Relaxed structures: CdZn4Se2Te3

The amount of Sb in CdZn4Se2Te3 was varied, by putting it in place of one Te atom (site 1 of 3) in cells of 60, 40 and 20 atoms. In each cell the atoms and the lattice relaxed.

CdZn4Se2Te3 (Cm), relaxed in r2SCAN:
{"group": "Cm", "cell": {"a": 22.078, "b": 4.263, "c": 6.035, "beta": 105.65}, "sites": [["Cd", "2a", 0.3063, 0.5, 0.2853], ["Se", "2a", 0.3029, 0, 0.0188], ["Se", "2a", 0.4029, 0.5, 0.6629], ["Te", "2a", 0.0998, 0, 0.8579], ["Te", "2a", 0.1995, 0.5, 0.4567], ["Te", "2a", 0.4944, 0, 0.2526], ["Zn", "2a", 0.0972, 0.5, 0.111], ["Zn", "2a", 0.203, 0, 0.7141], ["Zn", "2a", 0.3978, 0, 0.8783], ["Zn", "2a", 0.4961, 0.5, 0.5123]]}

Sb substituting for Te (site 1 of 3) in CdZn4Se2Te3 (Cm), 5.56% Sb, relaxed in r2SCAN:
60
Lattice="-3.3274 0 11.6838 11.0817 -6.3362 -0.042 11.0817 6.3362 -0.042" pbc="T T T"
Te 17.64 -2.112 0.255
Te 6.558 -0.008 0.298
Te 17.64 2.12 0.256
Zn 13.212 -4.22 0.443
Zn 13.212 -0.004 0.443
Zn 13.216 4.224 0.452
Te 10.768 -4.222 1.492
Te 10.768 -0.002 1.492
Te 10.768 4.224 1.494
Zn 17.149 0.004 1.726
Zn 6.067 -2.112 1.788
Zn 6.067 2.108 1.768
Se 14.769 -0.01 2.347
Se 3.689 -2.112 2.404
Se 3.687 2.122 2.389
Zn 10.295 -2.112 3.001
Zn 10.301 2.111 3.009
Zn -0.781 0.001 3.051
Te 18.849 -0.008 3.748
Te 7.776 -2.112 3.819
Te 7.768 2.12 3.79
Cd 14.238 -2.112 3.883
Cd 3.18 0.011 3.917
Cd 14.262 2.101 3.875
Se 11.827 2.106 4.937
Se 11.793 -2.112 4.954
Se 0.746 0.006 4.979
Zn 7.403 -4.244 5.326
Zn 7.403 0.02 5.326
Zn 7.424 4.224 5.376
Te 15.97 -2.112 6.091
Te 4.91 0.006 6.147
Te 15.991 2.107 6.105
Zn 11.552 -4.238 6.261
Zn 11.552 0.013 6.261
Zn 11.487 4.224 6.301
Te 9.107 -4.261 7.337
Te 9.107 0.037 7.337
Sb 9.11 4.224 7.295
Zn 4.418 -2.112 7.617
Zn 15.479 -0.01 7.574
Zn 4.398 2.122 7.616
Se 2.047 -2.112 8.214
Se 13.094 0.007 8.187
Se 2.013 2.105 8.229
Zn 8.642 -2.112 8.845
Zn 8.631 2.198 8.881
Zn 8.631 6.251 8.881
Te 6.127 -2.112 9.643
Te 17.185 0.004 9.609
Cd 12.594 -2.112 9.705
Cd 1.502 -0.021 9.745
Te 6.103 2.108 9.651
Cd 12.583 2.133 9.703
Se 10.151 -2.112 10.787
Se 10.153 2.109 10.815
Se -0.928 0.003 10.857
Zn 5.73 -4.218 11.181
Zn 5.73 -0.006 11.181
Zn 5.728 4.224 11.176

Sb substituting for Te (site 1 of 3) in CdZn4Se2Te3 (Cm), 5.56% Sb, relaxed in PBEsol:
60
Lattice="-3.2945 0 11.5919 10.9981 -6.2883 -0.0343 10.9981 6.2883 -0.0343" pbc="T T T"
Te 17.507 -2.096 0.262
Te 6.505 -0.01 0.297
Te 17.504 2.106 0.263
Zn 13.116 -4.187 0.447
Zn 13.116 -0.005 0.447
Zn 13.119 4.192 0.454
Te 10.688 -4.191 1.486
Te 10.688 -0.001 1.486
Te 10.688 4.192 1.486
Zn 17.02 0.004 1.725
Zn 6.02 -2.096 1.782
Zn 6.022 2.092 1.76
Se 14.657 -0.011 2.346
Se 3.658 -2.096 2.395
Se 3.659 2.107 2.38
Zn 10.218 -2.096 2.983
Zn -0.774 0 3.025
Zn 10.224 2.096 2.99
Te 18.709 -0.01 3.73
Te 7.718 -2.096 3.794
Te 7.711 2.106 3.765
Cd 14.134 -2.096 3.869
Cd 3.161 0.012 3.892
Cd 14.159 2.084 3.858
Se 11.709 -2.096 4.923
Se 0.745 0.004 4.94
Se 11.743 2.093 4.906
Zn 7.353 -4.213 5.293
Zn 7.353 0.02 5.293
Zn 7.369 4.192 5.337
Te 15.854 -2.096 6.055
Te 4.875 0.005 6.102
Te 15.873 2.091 6.068
Zn 11.468 -4.205 6.22
Zn 11.468 0.013 6.22
Zn 11.411 4.192 6.253
Sb 9.047 4.192 7.245
Te 9.044 -4.229 7.287
Te 9.044 0.037 7.287
Zn 15.366 -0.009 7.531
Zn 4.39 -2.096 7.566
Zn 4.368 2.105 7.565
Se 12.997 0.007 8.139
Se 2.031 -2.096 8.155
Se 1.999 2.089 8.173
Zn 8.585 -2.096 8.777
Zn 8.576 2.178 8.813
Zn 8.576 6.207 8.813
Te 17.063 0.006 9.543
Te 6.088 -2.096 9.571
Cd 12.507 -2.096 9.642
Te 6.065 2.09 9.577
Cd 12.495 2.118 9.64
Cd 1.497 -0.022 9.674
Se 10.083 -2.096 10.71
Se 10.086 2.091 10.738
Se -0.912 0.005 10.772
Zn 5.694 -4.186 11.099
Zn 5.694 -0.006 11.099
Zn 5.695 4.192 11.091

Sb substituting for Te (site 1 of 3) in CdZn4Se2Te3 (Cm), 5.56% Sb, relaxed in HSE06:
60
Lattice="-3.334 0 11.7179 11.1355 -6.3787 -0.0331 11.1355 6.3787 -0.0331" pbc="T T T"
Te 17.719 -2.126 0.269
Te 6.588 -0.008 0.304
Te 17.723 2.134 0.27
Zn 13.28 -4.248 0.457
Zn 13.28 -0.004 0.457
Zn 13.285 4.252 0.469
Te 10.819 -4.251 1.501
Te 10.819 -0.002 1.501
Te 10.82 4.252 1.504
Zn 17.228 0.003 1.744
Zn 6.095 -2.126 1.796
Zn 6.092 2.123 1.777
Se 3.706 -2.126 2.431
Se 14.836 -0.008 2.382
Se 3.701 2.134 2.415
Zn 10.352 -2.126 3.017
Zn 10.358 2.126 3.024
Zn -0.777 0 3.057
Te 7.818 -2.126 3.834
Te 18.946 -0.007 3.77
Te 7.81 2.134 3.803
Cd 14.316 -2.126 3.908
Cd 3.204 0.01 3.936
Cd 14.339 2.116 3.903
Se 11.865 -2.126 4.976
Se 0.763 0.007 4.993
Se 11.898 2.119 4.96
Zn 7.44 -4.273 5.34
Zn 7.44 0.021 5.34
Zn 7.453 4.252 5.384
Te 16.045 -2.126 6.121
Te 16.069 2.121 6.136
Te 4.933 0.005 6.169
Zn 11.616 -4.266 6.294
Zn 11.616 0.013 6.294
Zn 11.559 4.252 6.331
Sb 9.156 4.252 7.312
Te 9.154 -4.294 7.361
Te 9.154 0.041 7.361
Zn 4.44 -2.126 7.642
Zn 15.555 -0.009 7.607
Zn 4.419 2.135 7.64
Se 13.159 0.006 8.24
Se 2.058 -2.126 8.263
Se 2.023 2.12 8.273
Zn 8.696 -2.126 8.876
Zn 8.682 2.208 8.923
Zn 8.682 6.297 8.923
Te 6.165 -2.126 9.675
Cd 12.666 -2.126 9.75
Te 17.273 0.001 9.652
Te 6.137 2.125 9.685
Cd 12.66 2.145 9.749
Cd 1.524 -0.018 9.782
Se 10.217 -2.126 10.827
Se -0.912 0.002 10.89
Se 10.223 2.125 10.857
Zn 5.766 -4.246 11.213
Zn 5.766 -0.006 11.213
Zn 5.761 4.252 11.213

Sb substituting for Te (site 1 of 3) in CdZn4Se2Te3 (Cm), 8.33% Sb, relaxed in r2SCAN:
40
Lattice="1.6269 -8.4745 -5.8203 -1.657 -8.4863 5.8291 -11.0552 -2.1396 0.0102" pbc="T T T"
Te -9.75 -12.736 -4.278
Te -9.742 -8.48 -4.275
Zn -3.369 -8.474 -4.033
Se -5.76 -12.728 -3.407
Se -5.749 -8.477 -3.417
Zn -10.211 -14.859 -2.767
Zn -10.208 -10.607 -2.772
Zn -10.164 -6.306 -2.78
Te -1.685 -12.72 -2.003
Te -1.677 -8.489 -2.004
Te -1.643 -4.259 -1.983
Cd -6.266 -14.855 -1.897
Cd -6.252 -10.597 -1.897
Cd -6.252 -6.354 -1.901
Se -8.705 -14.852 -0.824
Se -8.693 -10.605 -0.832
Se -8.68 -6.387 -0.804
Zn -2.025 -14.831 -0.473
Zn -2.023 -6.383 -0.467
Zn -2.02 -2.129 -0.482
Zn -1.976 -10.603 -0.423
Te -4.529 -14.843 0.326
Te -4.523 -10.612 0.323
Te -4.524 -6.382 0.334
Te -4.516 -2.131 0.33
Zn -8.96 -16.961 0.501
Zn -9.008 -12.715 0.522
Zn -8.941 -8.502 0.5
Zn -8.933 -4.26 0.495
Sb -11.396 -12.746 1.543
Te -11.383 -8.517 1.555
Zn -4.991 -12.719 1.812
Zn -5.002 -8.504 1.81
Zn -5.007 -4.258 1.792
Se -7.378 -12.74 2.394
Se -7.388 -8.51 2.418
Zn -11.798 -10.679 3.051
Te -3.289 -8.491 3.834
Cd -7.9 -10.64 3.926
Se -10.329 -10.613 5.026

Sb substituting for Te (site 1 of 3) in CdZn4Se2Te3 (Cm), 8.33% Sb, relaxed in PBEsol:
40
Lattice="1.6092 -8.4066 -5.7747 -1.6423 -8.4194 5.7841 -10.9706 -2.1247 0.0034" pbc="T T T"
Te -9.68 -12.636 -4.253
Te -9.671 -8.414 -4.249
Zn -3.349 -8.405 -4.004
Se -5.725 -12.628 -3.379
Se -5.711 -8.41 -3.388
Zn -10.138 -14.743 -2.755
Zn -10.134 -10.525 -2.76
Zn -10.087 -6.262 -2.764
Te -1.677 -12.618 -1.991
Te -1.669 -8.421 -1.992
Te -1.629 -4.226 -1.97
Cd -6.221 -14.739 -1.884
Cd -6.206 -10.514 -1.882
Cd -6.204 -6.303 -1.887
Se -8.641 -14.733 -0.824
Se -8.627 -10.523 -0.833
Se -8.613 -6.338 -0.804
Zn -2.012 -14.713 -0.469
Zn -2.009 -6.332 -0.462
Zn -2.004 -2.111 -0.48
Zn -1.964 -10.518 -0.426
Te -4.5 -14.724 0.318
Te -4.489 -10.528 0.314
Te -4.493 -6.334 0.327
Te -4.483 -2.116 0.323
Zn -8.893 -16.826 0.492
Zn -8.936 -12.615 0.507
Zn -8.872 -8.437 0.491
Zn -8.864 -4.227 0.483
Sb -11.309 -12.648 1.524
Te -11.296 -8.453 1.536
Zn -4.952 -12.618 1.8
Zn -4.964 -8.438 1.798
Zn -4.97 -4.226 1.777
Se -7.325 -12.642 2.374
Se -7.334 -8.447 2.402
Zn -11.709 -10.595 3.021
Te -3.261 -8.423 3.801
Cd -7.838 -10.56 3.896
Se -10.248 -10.53 4.981

Sb substituting for Te (site 1 of 3) in CdZn4Se2Te3 (Cm), 8.33% Sb, relaxed in HSE06:
40
Lattice="1.6685 -8.4748 -5.8598 -1.6696 -8.4864 5.8768 -11.1468 -2.1206 0.0358" pbc="T T T"
Te -9.798 -12.719 -4.285
Te -9.793 -8.423 -4.294
Zn -3.389 -8.462 -4.055
Se -5.773 -12.716 -3.397
Se -5.778 -8.462 -3.416
Zn -10.258 -14.857 -2.755
Zn -10.264 -10.573 -2.764
Zn -10.255 -6.261 -2.721
Te -1.653 -12.715 -2.016
Te -1.664 -8.48 -2.032
Te -1.65 -4.25 -1.985
Cd -6.274 -14.845 -1.886
Cd -6.281 -10.582 -1.89
Cd -6.283 -6.339 -1.891
Se -8.718 -14.848 -0.826
Se -8.722 -10.59 -0.834
Se -8.721 -6.371 -0.783
Zn -2.031 -14.812 -0.46
Zn -2.04 -6.387 -0.466
Zn -2.053 -2.125 -0.464
Zn -2.008 -10.58 -0.426
Te -4.542 -14.831 0.344
Te -4.55 -10.606 0.33
Te -4.552 -6.374 0.347
Te -4.564 -2.122 0.341
Zn -9 -16.942 0.527
Zn -8.994 -8.504 0.526
Zn -8.997 -4.248 0.537
Zn -9.054 -12.71 0.553
Sb -11.454 -12.737 1.536
Te -11.464 -8.546 1.581
Zn -5.031 -12.71 1.844
Zn -5.054 -8.501 1.826
Zn -5.052 -4.247 1.82
Se -7.42 -12.727 2.452
Se -7.445 -8.499 2.464
Zn -11.94 -10.675 3.15
Te -3.331 -8.489 3.876
Cd -7.956 -10.628 3.978
Se -10.4 -10.612 5.079

Sb substituting for Te (site 1 of 3) in CdZn4Se2Te3 (Cm), 16.7% Sb, relaxed in r2SCAN:
20
Lattice="-1.6615 4.1788 5.8801 -1.6774 -4.1937 5.8865 9.4204 2.1064 5.8298" pbc="T T T"
Zn -0.795 0.066 3.105
Cd 3.176 0.02 3.942
Se 0.744 -0.003 5.029
Te 4.902 0.004 6.179
Zn 0.413 -2.083 6.407
Zn 0.472 2.091 6.35
Sb -1.988 -2.107 7.391
Te -1.983 2.084 7.43
Zn 4.391 2.105 7.66
Se 2.04 -2.098 8.274
Se 2.009 2.092 8.281
Zn -2.449 -0.069 8.986
Te 6.089 2.083 9.697
Cd 1.489 -0.015 9.812
Se -0.935 -0.003 10.918
Zn 5.736 4.186 11.233
Zn 5.746 -0.001 11.287
Te 3.216 -0.013 12.036
Zn 2.752 2.077 13.537
Te 4.435 2.089 15.578

Sb substituting for Te (site 1 of 3) in CdZn4Se2Te3 (Cm), 16.7% Sb, relaxed in PBEsol:
20
Lattice="-1.6469 4.1426 5.8384 -1.6635 -4.1566 5.8439 9.3521 2.0895 5.7916" pbc="T T T"
Zn -0.789 0.063 3.082
Cd 3.156 0.021 3.919
Se 0.743 -0.004 4.992
Te 4.866 0.005 6.135
Zn 0.469 2.074 6.305
Zn 0.419 -2.065 6.357
Sb -1.969 -2.088 7.334
Te -1.965 2.066 7.377
Zn 4.358 2.089 7.611
Se 2.025 -2.079 8.219
Se 1.993 2.074 8.229
Zn -2.428 -0.067 8.921
Te 6.046 2.066 9.628
Cd 1.482 -0.016 9.746
Se -0.921 0 10.84
Zn 5.702 0 11.207
Zn 5.699 4.152 11.158
Te 3.192 -0.011 11.948
Zn 2.737 2.06 13.446
Te 4.408 2.075 15.468

Sb substituting for Te (site 1 of 3) in CdZn4Se2Te3 (Cm), 16.7% Sb, relaxed in HSE06:
20
Lattice="-1.6869 4.1909 5.9287 -1.6883 -4.1823 5.9225 9.491 2.099 5.8669" pbc="T T T"
Zn -0.81 0.061 3.155
Cd 3.208 0.015 3.974
Se 0.762 0.008 5.055
Te 4.936 0.007 6.214
Zn 0.485 2.101 6.404
Zn 0.43 -2.089 6.453
Sb -1.999 -2.082 7.403
Te -2.003 2.102 7.469
Zn 4.411 2.108 7.711
Se 2.055 -2.089 8.341
Se 2.018 2.102 8.353
Zn -2.492 -0.058 9.08
Te 6.132 2.098 9.756
Cd 1.502 -0.01 9.884
Se -0.931 0.012 10.982
Zn 5.754 4.198 11.311
Zn 5.758 0.002 11.358
Te 3.226 0.007 12.112
Zn 2.748 2.09 13.636
Te 4.455 2.114 15.681
